Relaxed structures: Se

Hydrostatic pressure was applied to Se. The atoms and the lattice relaxed at each pressure.

Se (C2/m), unstable to distortion according to a learned potential, relaxed in LDA (SIESTA):
{"group": "C2/m", "cell": {"a": 6.751, "b": 3.848, "c": 5.144, "beta": 90.82}, "sites": [["Se", "2a", 0, 0, 0], ["Se", "4i", 0.1879, 0.5, 0.6623]]}

Se (C2/m), at 1.5 GPa, relaxed in r2SCAN (VASP):
{"group": "C2/m", "cell": {"a": 6.833, "b": 3.781, "c": 5.191, "beta": 92.11}, "sites": [["Se", "2a", 0, 0, 0], ["Se", "4i", 0.1968, 0.5, 0.6566]]}

Se (C2/m), at 1.5 GPa, relaxed in PBE (GPAW):
{"group": "C2/m", "cell": {"a": 6.812, "b": 3.821, "c": 5.178, "beta": 91.42}, "sites": [["Se", "2a", 0, 0, 0], ["Se", "4i", 0.1925, 0.5, 0.6593]]}

Se (C2/m), at 1.5 GPa, relaxed in LDA (SIESTA):
{"group": "C2/m", "cell": {"a": 6.681, "b": 3.824, "c": 5.129, "beta": 90.61}, "sites": [["Se", "2a", 0, 0, 0], ["Se", "4i", 0.1863, 0.5, 0.6631]]}

Se (C2/m), at 3 GPa, relaxed in r2SCAN (VASP):
{"group": "C2/m", "cell": {"a": 6.741, "b": 3.753, "c": 5.181, "beta": 91.78}, "sites": [["Se", "2a", 0, 0, 0], ["Se", "4i", 0.1948, 0.5, 0.6576]]}

Se (C2/m), at 3 GPa, relaxed in PBE (GPAW):
{"group": "C2/m", "cell": {"a": 6.726, "b": 3.793, "c": 5.165, "beta": 91.18}, "sites": [["Se", "2a", 0, 0, 0], ["Se", "4i", 0.1906, 0.5, 0.6602]]}

Se (C2/m), at 3 GPa, relaxed in LDA (SIESTA):
{"group": "C2/m", "cell": {"a": 6.624, "b": 3.817, "c": 5.086, "beta": 90.35}, "sites": [["Se", "2a", 0, 0, 0], ["Se", "4i", 0.1841, 0.5, 0.6642]]}

Se (C2/m), at 4.5 GPa, relaxed in r2SCAN (VASP):
{"group": "C2/m", "cell": {"a": 6.661, "b": 3.725, "c": 5.175, "beta": 91.52}, "sites": [["Se", "2a", 0, 0, 0], ["Se", "4i", 0.1933, 0.5, 0.6585]]}

Se (C2/m), at 4.5 GPa, relaxed in LDA (SIESTA):
{"group": "C2/m", "cell": {"a": 6.564, "b": 3.778, "c": 5.1, "beta": 90.35}, "sites": [["Se", "2a", 0, 0, 0], ["Se", "4i", 0.1839, 0.5, 0.6641]]}

Se (C2/m), at 6 GPa, relaxed in r2SCAN (VASP):
{"group": "C2/m", "cell": {"a": 6.592, "b": 3.7, "c": 5.168, "beta": 91.33}, "sites": [["Se", "2a", 0, 0, 0], ["Se", "4i", 0.192, 0.5, 0.6592]]}

Se (C2/m), at 6 GPa, relaxed in PBE (GPAW):
{"group": "C2/m", "cell": {"a": 6.581, "b": 3.737, "c": 5.15, "beta": 90.82}, "sites": [["Se", "2a", 0, 0, 0], ["Se", "4i", 0.1878, 0.5, 0.6615]]}

Se (C2/m), at 6 GPa, relaxed in LDA (SIESTA):
{"group": "C2/m", "cell": {"a": 6.51, "b": 3.756, "c": 5.091, "beta": 90.19}, "sites": [["Se", "2a", 0, 0, 0], ["Se", "4i", 0.1828, 0.5, 0.6647]]}
